Relaxed structures: Ge2SSe

The amount of Cu in Ge2SSe was varied, by putting it in place of one Ge atom (site 1 of 2) in cells of 28, 16 and 8 atoms. In each cell the atoms and the lattice relaxed.

Cu substituting for Ge (site 1 of 2) in Ge2SSe (R3m), 12.5% Cu, relaxed in LDA (VASP):
{"group": "R3m", "cell": {"a": 7.461, "c": 19.609}, "sites": [["Cu", "3a", 0, 0, 0.0109], ["Ge", "3a", 0, 0, 0.4697], ["Ge", "9b", 0.0027, 0.5014, 0.468], ["Ge", "9b", 0.003, 0.5015, 0.9747], ["S", "3a", 0, 0, 0.7086], ["S", "9b", 0.168, 0.3361, 0.038], ["Se", "3a", 0, 0, 0.2087], ["Se", "9b", 0.1692, 0.3384, 0.5423]]}

Cu substituting for Ge (site 1 of 2) in Ge2SSe (R3m), 25% Cu, relaxed in LDA (VASP) (doubtful):
8
Lattice="0 -3.7034 0 -3.2072 1.8517 0.0006 1.0668 -1.8517 -12.9328" pbc="T T T"
Se -0.881 -1.852 -11.205
Ge 0.188 -3.703 -9.801
S -1.95 0 -7.871
Ge -0.88 -1.852 -6.556
Se 0.189 -3.703 -4.54
Ge -1.949 0 -3.049
S -0.879 -1.852 -1.104
Cu -3.017 -1.852 -0.561
